Relaxed structures: Mo7CrN8

Biaxial strain was applied to Mo7CrN8 in the (001) plane. Positive strain is tensile. Indices refer to the conventional cell of the ordered crystal (Cm). On the hexagonal axes of the simpler crystal in which Cr and Mo aren't told apart, (001) is of the type {0001}. The atoms and the rest of the lattice relaxed, so that the only stress is the imposed one.

Mo7CrN8 (Cm), -0.5% biaxial strain in the (001) plane, relaxed in PBE:
{"group": "Cm", "cell": {"a": 9.867, "b": 5.687, "c": 5.616, "beta": 90.07}, "sites": [["Cr", "2a", 0.0148, 0.5, 0.5021], ["Mo", "2a", 0.0081, 0, 0.0121], ["Mo", "2a", 0.4895, 0.5, 0.5116], ["Mo", "2a", 0.4902, 0, 0.0055], ["Mo", "4b", 0.2491, 0.2334, 0.0102], ["Mo", "4b", 0.2497, 0.2694, 0.5096], ["N", "2a", 0.1633, 0.5, 0.7681], ["N", "2a", 0.1661, 0, 0.7434], ["N", "2a", 0.3328, 0.5, 0.2433], ["N", "2a", 0.336, 0, 0.2804], ["N", "4b", 0.0828, 0.2537, 0.2655], ["N", "4b", 0.4181, 0.2462, 0.7544]]}

Mo7CrN8 (Cm), -1% biaxial strain in the (001) plane, relaxed in PBE:
{"group": "Cm", "cell": {"a": 9.818, "b": 5.659, "c": 5.634, "beta": 90.06}, "sites": [["Cr", "2a", 0.0149, 0.5, 0.5026], ["Mo", "2a", 0.0061, 0, 0.0126], ["Mo", "2a", 0.4899, 0, 0.0056], ["Mo", "2a", 0.4913, 0.5, 0.5121], ["Mo", "4b", 0.2486, 0.268, 0.5092], ["Mo", "4b", 0.2504, 0.2349, 0.0097], ["N", "2a", 0.1635, 0.5, 0.7688], ["N", "2a", 0.166, 0, 0.7458], ["N", "2a", 0.3327, 0.5, 0.2458], ["N", "2a", 0.336, 0, 0.2809], ["N", "4b", 0.0827, 0.2535, 0.2641], ["N", "4b", 0.4181, 0.246, 0.7529]]}

Mo7CrN8 (Cm), -1.5% biaxial strain in the (001) plane, relaxed in PBE:
{"group": "Cm", "cell": {"a": 9.768, "b": 5.63, "c": 5.651, "beta": 90.07}, "sites": [["Cr", "2a", 0.0151, 0.5, 0.5032], ["Mo", "2a", 0.0036, 0, 0.0132], ["Mo", "2a", 0.4896, 0, 0.0058], ["Mo", "2a", 0.4936, 0.5, 0.5128], ["Mo", "4b", 0.2472, 0.2664, 0.5089], ["Mo", "4b", 0.2519, 0.2365, 0.0091], ["N", "2a", 0.1637, 0.5, 0.7695], ["N", "2a", 0.166, 0, 0.7488], ["N", "2a", 0.3327, 0.5, 0.2489], ["N", "2a", 0.3361, 0, 0.2815], ["N", "4b", 0.0826, 0.2535, 0.2621], ["N", "4b", 0.4182, 0.2458, 0.751]]}

Mo7CrN8 (Cm), -1.5% biaxial strain in the (001) plane, other dimensions held, relaxed in PBE:
{"group": "Cm", "cell": {"a": 9.768, "b": 5.63, "c": 5.598, "beta": 90.07}, "sites": [["Cr", "2a", 0.0142, 0.5, 0.5041], ["Mo", "2a", 0.0051, 0, 0.0121], ["Mo", "2a", 0.4906, 0, 0.0065], ["Mo", "2a", 0.492, 0.5, 0.5118], ["Mo", "4b", 0.2483, 0.2673, 0.5092], ["Mo", "4b", 0.2507, 0.2354, 0.0095], ["N", "2a", 0.1636, 0.5, 0.7691], ["N", "2a", 0.1659, 0, 0.7463], ["N", "2a", 0.3326, 0.5, 0.2464], ["N", "2a", 0.3362, 0, 0.2812], ["N", "4b", 0.0825, 0.2535, 0.2635], ["N", "4b", 0.4183, 0.2454, 0.752]]}
